Relaxed structures: Mo3Ag

A uniaxial stress strained Mo3Ag along [100]. Positive strain is tensile. Indices refer to the conventional cell of the ordered crystal (P2/m). On the cubic axes of the simpler crystal in which Mo and Ag aren't told apart, [100] is of the type <311>. The atoms and the rest of the lattice relaxed, so that the only stress is the imposed one.

Mo3Ag (P2/m), -1.5% uniaxial strain along [100], relaxed in LDA (GPAW):
{"group": "P2/m", "cell": {"a": 5.207, "b": 4.397, "c": 5.474, "beta": 103.64}, "sites": [["Ag", "2n", 0.2492, 0.5, 0.3641], ["Mo", "1a", 0, 0, 0], ["Mo", "1c", 0, 0, 0.5], ["Mo", "2m", 0.4772, 0, 0.7475], ["Mo", "2n", 0.2676, 0.5, 0.8724]]}

Mo3Ag (P2/m), +1.5% uniaxial strain along [100], relaxed in LDA (GPAW):
{"group": "P2/m", "cell": {"a": 5.366, "b": 4.33, "c": 5.466, "beta": 105.52}, "sites": [["Ag", "2n", 0.2492, 0.5, 0.3634], ["Mo", "1a", 0, 0, 0], ["Mo", "1c", 0, 0, 0.5], ["Mo", "2m", 0.4744, 0, 0.7472], ["Mo", "2n", 0.266, 0.5, 0.8713]]}

Mo3Ag (P2/m), +3% uniaxial strain along [100], relaxed in LDA (GPAW):
{"group": "P2/m", "cell": {"a": 5.445, "b": 4.292, "c": 5.468, "beta": 106.53}, "sites": [["Ag", "2n", 0.2495, 0.5, 0.3634], ["Mo", "1a", 0, 0, 0], ["Mo", "1c", 0, 0, 0.5], ["Mo", "2m", 0.4731, 0, 0.7471], ["Mo", "2n", 0.2641, 0.5, 0.8706]]}

Mo3Ag (P2/m), +3% uniaxial strain along [100], other dimensions held, relaxed in LDA (GPAW):
{"group": "P2/m", "cell": {"a": 5.445, "b": 4.364, "c": 5.478, "beta": 104.97}, "sites": [["Ag", "2n", 0.2483, 0.5, 0.3632], ["Mo", "1a", 0, 0, 0], ["Mo", "1c", 0, 0, 0.5], ["Mo", "2m", 0.4719, 0, 0.747], ["Mo", "2n", 0.2674, 0.5, 0.8721]]}
